Relaxed structures: TiNiCu

Films of TiNiCu with (110) faces were cut to different thicknesses. Each has the bulk's composition, and bare surfaces. The in-plane lattice was held at the bulk's, and all atoms relaxed.

The (110) surface of TiNiCu (I4mm), 4.3 Å film, relaxed in LDA (Quantum ESPRESSO):
6
Lattice="4.3259 0 0 -2.163 3.8554 0 0 0 15.1649" pbc="T T F"
Ti 2.163 0.036 6.474
Cu 2.163 2.605 6.536
Ni 0 1.215 6.705
Ni 2.163 1.215 8.46
Cu 0 2.605 8.629
Ti 0 0.036 8.691

The (110) surface of TiNiCu (I4mm), 6.5 Å film, relaxed in LDA (Quantum ESPRESSO):
9
Lattice="4.3259 0 0 -2.163 3.8554 0 0 0 17.3297" pbc="T T F"
Ti 2.163 0.043 6.464
Cu 2.163 2.565 6.553
Ni 0 1.257 6.671
Ti 0 0.029 8.665
Ni 2.163 1.211 8.665
Cu 0 2.595 8.665
Ni 0 1.257 10.659
Cu 2.163 2.565 10.777
Ti 2.163 0.043 10.866

The (110) surface of TiNiCu (I4mm), 8.7 Å film, relaxed in LDA (Quantum ESPRESSO):
12
Lattice="4.3259 0 0 -2.163 3.8554 0 0 0 19.4946" pbc="T T F"
Ti 2.163 0.039 6.463
Cu 2.163 2.579 6.534
Ni 0 1.261 6.677
Ni 2.163 1.227 8.604
Ti 0 0.041 8.653
Cu 0 2.564 8.701
Ti 2.163 0.041 10.841
Cu 2.163 2.564 10.793
Ni 0 1.227 10.891
Ni 2.163 1.261 12.818
Ti 0 0.039 13.031
Cu 0 2.579 12.961

The (110) surface of TiNiCu (I4mm), 10.8 Å film, relaxed in LDA (Quantum ESPRESSO):
15
Lattice="4.3259 0 0 -2.163 3.8554 0 0 0 21.6595" pbc="T T F"
Ti 2.163 0.04 6.466
Cu 2.163 2.575 6.535
Ni 0 1.257 6.674
Ni 2.163 1.23 8.619
Ti 0 0.033 8.659
Cu 0 2.569 8.689
Ti 2.163 0.058 10.83
Ni 0 1.266 10.83
Cu 2.163 2.545 10.83
Ti 0 0.033 13
Ni 2.163 1.23 13.04
Cu 0 2.569 12.97
Ni 0 1.257 14.985
Cu 2.163 2.575 15.124
Ti 2.163 0.04 15.194
